Crystal record: VTi4S6Se4 (P3m1)

This crystal was modelled from NbSn4S6Se4 (P3m1; itself made from SnS2 by substitution) by replacing Nb by V, then replacing Sn by Ti.

Method
The geometry is from rVV10 (our DFT code, 420 eV cutoff) under symmetry constraints. Single-point runs followed with r2SCAN+rVV10 (VASP).

Computing times, on virtual CPUs of a shared Intel Xeon server
Method | k-points | One run
rVV10 (our DFT code) | 10×10×1 | 2.7 min on 1 CPU
r2SCAN+rVV10 (VASP) | 10×10×1 | not given
HSE06 (VASP) | 6×6×1 | not given
PBEsol+DMFT (w2dynamics) | 12×12×1 | not given
One run is the wall time to compute the 15-atom cell from scratch, at fixed geometry with those k-points, plus any analysis of its bands, orbitals and charges, which differs between methods. DMFT's k-points and times are for primitive cells, which can have fewer atoms, and one run covers its bands and all the iterations of its loop.

The formation energy's elemental references include the S8 molecule. The density of states is a broadened average over interpolated bands, and can be 20% or more from the value at the Fermi level itself. The spins were started parallel, and another order may lie lower. The geometry comes from the rVV10 functional, which tends to make lattice constants too large, by up to about 3%.

Structure
The crystal is trigonal (P3m1). Its primitive cell in POSCAR format:
VTi4S6Se4
1.0
1.7326 3.001 0
1.7326 -3.001 0
0 0 -29.453
S Se V Ti
6 4 1 4
Direct
0.3333 0.6667 0.2565
0.6667 0.3333 0.3531
0.3333 0.6667 0.449
0.6667 0.3333 0.5465
0.3333 0.6667 0.6425
0.3333 0.6667 0.8452
0.3333 0.6667 0.0542
0.6667 0.3333 0.1578
0.6667 0.3333 0.743
0.6667 0.3333 0.9454
0 0 0.2124
0 0 0.9998
0 0 0.4012
0 0 0.5945
0 0 0.7988

Properties
Property | rVV10 | r2SCAN+rVV10
Formation energy (eV/atom) | −1.203 | n/a
Spin moment per atom (μB) | 0.07 | 0.07
Volume per atom (Å³) | 20.42 | n/a
Density of states within 0.4 eV of E_F (states/eV per atom) | 0.43 | 0.34

It has no band gap in rVV10, and the states at the Fermi level are mainly Ti d and V d. r2SCAN-L in the program VASP has no result, as it failed a test of convergence. The hybrid HISS in our DFT code has no result, as its electronic state failed the program's own checks. Dynamical mean-field theory (PBEsol+DMFT in w2dynamics; U = 3.7 eV and J = 0.57 eV on Ti d; U = 4.9 eV and J = 0.64 eV on V d; a static U of 3 eV on S p and 3 eV on Se p) describes the paramagnet at 600 K. Such results depend on U and J, and some true Mott insulators stay metals. The paramagnet is a metal whose quasiparticles are damped, so its mass enhancement is rough. It has a mass enhancement of 1.8 and unscreened d moments of up to 0.9 μB.